Relaxed structures: Sc3Cu3SiGe2

In Sc3Cu3SiGe2, one Cu atom in 9 was replaced by Zn, Pt or Au. All runs used one cell of 27 atoms, in which the atoms and the lattice relaxed.

Sc3Cu3SiGe2 (P31m), relaxed in r2SCAN:
{"group": "P31m", "cell": {"a": 6.473, "c": 3.929}, "sites": [["Cu", "3c", 0, 0.2356, 0.4999], ["Ge", "2b", "1/3", "2/3", 0.5001], ["Sc", "3c", 0, 0.5731, 0.0001], ["Si", "1a", 0, 0, 0.9998]]}

Sc3Cu3SiGe2 (started in P31m), relaxed in PBEsol:
{"group": "P-62m", "cell": {"a": 6.413, "c": 3.907}, "sites": [["Cu", "3g", 0, 0.7638, 0.5], ["Ge", "2d", "1/3", "2/3", 0.5], ["Sc", "3f", 0, 0.4278, 0], ["Si", "1a", 0, 0, 0]]}

Sc3Cu3SiGe2 (P31m), relaxed in HSE06:
{"group": "P31m", "cell": {"a": 6.508, "c": 3.942}, "sites": [["Cu", "3c", 0, 0.237, 0.4999], ["Ge", "2b", "1/3", "2/3", 0.5001], ["Sc", "3c", 0, 0.5728, 0.0001], ["Si", "1a", 0, 0, 0.9998]]}

Sc3Cu3SiGe2 (P31m), relaxed in HSE12:
{"group": "P31m", "cell": {"a": 6.507, "c": 3.94}, "sites": [["Cu", "3c", 0, 0.7629, 0.5001], ["Ge", "2b", "1/3", "2/3", 0.4999], ["Sc", "3c", 0, 0.4274, 0.9999], ["Si", "1a", 0, 0, 0.0002]]}

Zn substituting for Cu in Sc3Cu3SiGe2 (P31m), 1 in 9, relaxed in r2SCAN:
27
Lattice="6.4885 0 3.9494 -3.2442 5.5977 3.9493 -3.2442 -5.5977 3.9493" pbc="T T T"
Si 0.032 0 0.039
Cu 0.756 -1.321 1.993
Cu -1.535 0 1.968
Cu 0.756 1.321 1.993
Sc -1.39 -2.391 3.939
Si -0.018 0 3.95
Sc -1.39 2.391 3.939
Sc 2.732 0 3.967
Ge -0.027 -3.715 5.926
Ge -3.239 -1.868 5.922
Ge 3.238 -1.873 5.923
Cu 0.767 -1.324 5.908
Cu -1.525 0 5.928
Cu 0.767 1.324 5.908
Ge -3.239 1.868 5.922
Ge 3.238 1.873 5.923
Ge -0.027 3.715 5.926
Sc 1.856 -3.201 7.908
Sc -1.39 -2.386 7.899
Sc -3.726 0 7.88
Si 0.043 0 7.862
Sc 2.798 0 7.898
Sc -1.39 2.386 7.899
Sc 1.856 3.201 7.908
Cu 0.778 -1.316 9.873
Zn -1.496 0 9.877
Cu 0.778 1.316 9.873

Zn substituting for Cu in Sc3Cu3SiGe2 (P31m), 1 in 9, relaxed in PBEsol:
27
Lattice="6.4334 0 3.925 -3.2167 5.546 3.925 -3.2167 -5.546 3.925" pbc="T T T"
Si 0.037 0 0.04
Cu 0.752 -1.313 1.982
Cu -1.526 0 1.953
Cu 0.752 1.313 1.982
Sc -1.382 -2.375 3.914
Si -0.019 0 3.925
Sc 2.715 0 3.94
Sc -1.382 2.375 3.914
Ge -0.031 -3.677 5.891
Ge -3.212 -1.85 5.885
Ge 3.211 -1.856 5.885
Cu 0.764 -1.315 5.87
Cu -1.516 0 5.893
Cu 0.764 1.315 5.87
Ge -3.212 1.85 5.885
Ge 3.211 1.856 5.885
Ge -0.031 3.677 5.891
Sc -3.687 0 7.835
Si 0.049 0 7.812
Sc 2.781 0 7.849
Sc 1.837 -3.167 7.858
Sc -1.382 -2.365 7.852
Sc -1.382 2.365 7.852
Sc 1.837 3.167 7.858
Cu 0.773 -1.306 9.812
Zn -1.492 0 9.817
Cu 0.773 1.306 9.812

Zn substituting for Cu in Sc3Cu3SiGe2 (P31m), 1 in 9, relaxed in HSE06:
27
Lattice="6.5149 0 3.9688 -3.2574 5.6256 3.9686 -3.2574 -5.6256 3.9686" pbc="T T T"
Si 0.03 0 0.036
Cu 0.763 -1.334 2.002
Cu -1.55 0 1.977
Cu 0.763 1.334 2.002
Sc -1.398 -2.409 3.959
Si -0.019 0 3.969
Sc 2.748 0 3.99
Sc -1.398 2.409 3.959
Cu 0.772 -1.339 5.937
Cu 0.772 1.339 5.937
Ge -0.024 -3.738 5.955
Ge -3.252 -1.877 5.951
Ge 3.251 -1.881 5.952
Cu -1.539 0 5.958
Ge -3.252 1.877 5.951
Ge 3.251 1.881 5.952
Ge -0.024 3.738 5.955
Sc 1.861 -3.209 7.948
Sc -1.398 -2.407 7.936
Sc -3.736 0 7.916
Si 0.038 0 7.902
Sc 2.815 0 7.937
Sc -1.398 2.407 7.936
Sc 1.861 3.209 7.948
Cu 0.786 -1.332 9.921
Zn -1.506 0 9.926
Cu 0.786 1.332 9.921

Zn substituting for Cu in Sc3Cu3SiGe2 (P31m), 1 in 9, relaxed in HSE12:
27
Lattice="6.5108 0 3.9682 -3.2553 5.623 3.9681 -3.2553 -5.623 3.9681" pbc="T T T"
Si 0.028 0 0.035
Cu 0.763 -1.333 2.001
Cu -1.549 0 1.977
Cu 0.763 1.333 2.001
Sc -1.399 -2.41 3.958
Si -0.018 0 3.969
Sc 2.749 0 3.99
Sc -1.399 2.41 3.958
Cu 0.771 -1.338 5.937
Cu 0.771 1.338 5.937
Ge -0.022 -3.738 5.953
Ge -3.25 -1.877 5.95
Ge 3.249 -1.88 5.952
Cu -1.538 0 5.957
Ge -3.25 1.877 5.95
Ge 3.249 1.88 5.952
Ge -0.022 3.738 5.953
Sc 1.858 -3.205 7.947
Sc -1.399 -2.41 7.934
Sc -3.731 0 7.913
Si 0.036 0 7.902
Sc 2.817 0 7.936
Sc -1.399 2.41 7.934
Sc 1.858 3.205 7.947
Cu 0.786 -1.332 9.92
Zn -1.504 0 9.924
Cu 0.786 1.332 9.92

Pt substituting for Cu in Sc3Cu3SiGe2 (P31m), 1 in 9, relaxed in r2SCAN:
27
Lattice="6.5015 0 3.9223 -3.2503 5.6302 3.9216 -3.2503 -5.6302 3.9216" pbc="T T T"
Cu 0.753 -1.331 1.957
Cu -1.529 0 1.965
Cu 0.753 1.331 1.957
Sc -1.387 -2.393 3.913
Si -0.004 0 3.92
Sc 2.758 0 3.911
Sc -1.387 2.393 3.913
Ge -0.044 -3.712 5.891
Ge -3.238 -1.877 5.885
Ge 3.266 -1.864 5.874
Cu 0.772 -1.316 5.888
Cu -1.52 0 5.875
Cu 0.772 1.316 5.888
Ge -3.238 1.877 5.885
Ge 3.266 1.864 5.874
Ge -0.044 3.712 5.891
Sc 1.872 -3.24 7.821
Si -6.482 0 7.842
Si 0.034 0 7.845
Sc 2.785 0 7.841
Sc 1.872 3.24 7.821
Sc -1.39 -2.377 7.878
Sc -3.738 0 7.858
Sc -1.39 2.377 7.878
Cu 0.794 -1.344 9.801
Pt -1.589 0 9.805
Cu 0.794 1.344 9.801

Pt substituting for Cu in Sc3Cu3SiGe2 (P31m), 1 in 9, relaxed in PBEsol:
27
Lattice="6.443 0 3.9016 -3.2212 5.5787 3.9012 -3.2212 -5.5787 3.9012" pbc="T T T"
Cu 0.747 -1.322 1.949
Cu 0.747 1.322 1.949
Cu -1.521 0 1.952
Sc -1.378 -2.374 3.893
Si -0.006 0 3.9
Sc 2.735 0 3.892
Sc -1.378 2.374 3.893
Ge 3.236 -1.848 5.842
Cu -1.512 0 5.847
Ge 3.236 1.848 5.842
Ge -0.044 -3.677 5.861
Ge -3.21 -1.859 5.855
Cu 0.768 -1.307 5.854
Cu 0.768 1.307 5.854
Ge -3.21 1.859 5.855
Ge -0.044 3.677 5.861
Sc 1.854 -3.204 7.782
Sc -1.381 -2.361 7.834
Si -6.424 0 7.805
Sc -3.701 0 7.817
Si 0.034 0 7.801
Sc 2.765 0 7.799
Sc -1.381 2.361 7.834
Sc 1.854 3.204 7.782
Cu 0.789 -1.336 9.75
Pt -1.565 0 9.753
Cu 0.789 1.336 9.75

Pt substituting for Cu in Sc3Cu3SiGe2 (P31m), 1 in 9, relaxed in HSE06:
27
Lattice="6.5362 0 3.9284 -3.2674 5.6636 3.9273 -3.2674 -5.6636 3.9273" pbc="T T T"
Cu 0.762 -1.347 1.957
Cu -1.544 0 1.966
Cu 0.762 1.347 1.957
Sc -1.392 -2.41 3.919
Si -0.003 0 3.927
Sc 2.778 0 3.916
Sc -1.392 2.41 3.919
Ge -0.039 -3.741 5.899
Ge -3.252 -1.889 5.893
Ge 3.285 -1.873 5.884
Cu 0.781 -1.335 5.902
Cu -1.536 0 5.886
Cu 0.781 1.335 5.902
Ge -3.252 1.889 5.893
Ge 3.285 1.873 5.884
Ge -0.039 3.741 5.899
Sc 1.882 -3.262 7.828
Si -6.521 0 7.84
Sc 1.882 3.262 7.828
Sc -1.396 -2.391 7.894
Sc -3.755 0 7.867
Si 0.027 0 7.869
Sc 2.8 0 7.855
Sc -1.396 2.391 7.894
Cu 0.795 -1.364 9.815
Pt -1.615 0 9.819
Cu 0.795 1.364 9.815

Pt substituting for Cu in Sc3Cu3SiGe2 (P31m), 1 in 9, relaxed in HSE12:
27
Lattice="6.5365 0 3.9252 -3.2675 5.6625 3.924 -3.2675 -5.6625 3.924" pbc="T T T"
Cu 0.763 -1.348 1.955
Cu -1.544 0 1.963
Cu 0.763 1.348 1.955
Sc -1.393 -2.412 3.915
Si -0.002 0 3.923
Sc 2.778 0 3.913
Sc -1.393 2.412 3.915
Ge -0.039 -3.741 5.894
Ge -3.251 -1.889 5.888
Ge 3.286 -1.873 5.879
Cu 0.781 -1.336 5.897
Cu -1.536 0 5.882
Cu 0.781 1.336 5.897
Ge -3.251 1.889 5.888
Ge 3.286 1.873 5.879
Ge -0.039 3.741 5.894
Sc 1.881 -3.261 7.821
Si -6.521 0 7.831
Sc 2.802 0 7.85
Sc 1.881 3.261 7.821
Sc -1.397 -2.39 7.889
Sc -3.754 0 7.86
Si 0.028 0 7.864
Sc -1.397 2.39 7.889
Cu 0.795 -1.365 9.806
Pt -1.619 0 9.811
Cu 0.795 1.365 9.806

Au substituting for Cu in Sc3Cu3SiGe2 (P31m), 1 in 9, relaxed in r2SCAN:
27
Lattice="6.5358 0 3.936 -3.2677 5.6216 3.9357 -3.2677 -5.6216 3.9357" pbc="T T T"
Si 0.057 0 0.045
Cu 0.756 -1.336 1.988
Cu -1.545 0 1.955
Cu 0.756 1.336 1.988
Sc -1.403 -2.394 3.913
Si -0.022 0 3.933
Sc 2.737 0 3.937
Sc -1.403 2.394 3.913
Ge -0.071 -3.679 5.913
Ge -3.249 -1.87 5.905
Ge 3.272 -1.875 5.891
Cu 0.783 -1.32 5.885
Cu -1.526 0 5.913
Cu 0.783 1.32 5.885
Ge -3.249 1.87 5.905
Ge 3.272 1.875 5.891
Ge -0.071 3.679 5.913
Si 0.086 0 7.834
Sc 1.875 -3.217 7.869
Sc -1.402 -2.368 7.896
Sc -3.772 0 7.871
Sc 2.821 0 7.868
Sc -1.402 2.368 7.896
Sc 1.875 3.217 7.869
Cu 0.82 -1.334 9.835
Cu 0.82 1.334 9.835
Au -1.594 0 9.855

Au substituting for Cu in Sc3Cu3SiGe2 (P31m), 1 in 9, relaxed in PBEsol:
27
Lattice="6.4787 0 3.9138 -3.2392 5.5684 3.9135 -3.2392 -5.5684 3.9135" pbc="T T T"
Si 0.058 0 0.044
Cu -1.537 0 1.939
Cu 0.749 -1.326 1.978
Cu 0.749 1.326 1.978
Sc -1.394 -2.377 3.891
Si -0.024 0 3.91
Sc 2.717 0 3.916
Sc -1.394 2.377 3.891
Ge -0.072 -3.643 5.88
Ge -3.221 -1.852 5.871
Ge 3.243 -1.857 5.858
Cu 0.779 -1.31 5.85
Cu -1.516 0 5.882
Cu 0.779 1.31 5.85
Ge -3.221 1.852 5.871
Ge 3.243 1.857 5.858
Ge -0.072 3.643 5.88
Sc 1.855 -3.181 7.824
Sc -3.732 0 7.828
Si 0.089 0 7.79
Sc 2.805 0 7.823
Sc 1.855 3.181 7.824
Sc -1.394 -2.35 7.852
Sc -1.394 2.35 7.852
Cu 0.815 -1.325 9.78
Au -1.575 0 9.798
Cu 0.815 1.325 9.78

Au substituting for Cu in Sc3Cu3SiGe2 (P31m), 1 in 9, relaxed in HSE06:
27
Lattice="6.5627 0 3.9484 -3.281 5.6535 3.9478 -3.281 -5.6535 3.9478" pbc="T T T"
Si 0.052 0 0.036
Cu 0.763 -1.351 1.991
Cu -1.559 0 1.959
Cu 0.763 1.351 1.991
Sc -1.408 -2.41 3.928
Si -0.022 0 3.946
Sc 2.752 0 3.95
Sc -1.408 2.41 3.928
Ge -0.065 -3.709 5.93
Ge -3.262 -1.881 5.924
Ge 3.286 -1.883 5.911
Cu 0.789 -1.337 5.907
Cu -1.54 0 5.933
Cu 0.789 1.337 5.907
Ge -3.262 1.881 5.924
Ge 3.286 1.883 5.911
Ge -0.065 3.709 5.93
Sc 1.883 -3.235 7.891
Sc -1.407 -2.386 7.92
Sc -3.786 0 7.894
Si 0.08 0 7.867
Sc 2.833 0 7.894
Sc -1.407 2.386 7.92
Sc 1.883 3.235 7.891
Cu 0.822 -1.352 9.865
Au -1.606 0 9.883
Cu 0.822 1.352 9.865

Au substituting for Cu in Sc3Cu3SiGe2 (P31m), 1 in 9, relaxed in HSE12:
27
Lattice="6.561 0 3.9458 -3.2801 5.6532 3.9451 -3.2801 -5.6532 3.9451" pbc="T T T"
Si 0.051 0 0.035
Cu 0.763 -1.352 1.989
Cu -1.559 0 1.957
Cu 0.763 1.352 1.989
Sc -1.407 -2.41 3.925
Si -0.022 0 3.943
Sc 2.751 0 3.947
Sc -1.407 2.41 3.925
Ge -0.063 -3.71 5.926
Ge -3.26 -1.882 5.92
Ge 3.286 -1.883 5.907
Cu 0.789 -1.339 5.904
Cu -1.54 0 5.929
Cu 0.789 1.339 5.904
Ge -3.26 1.882 5.92
Ge 3.286 1.883 5.907
Ge -0.063 3.71 5.926
Sc 1.882 -3.235 7.885
Sc -1.406 -2.387 7.915
Sc -3.785 0 7.888
Si 0.079 0 7.862
Sc 2.834 0 7.89
Sc -1.406 2.387 7.915
Sc 1.882 3.235 7.885
Cu 0.821 -1.352 9.859
Au -1.607 0 9.876
Cu 0.821 1.352 9.859
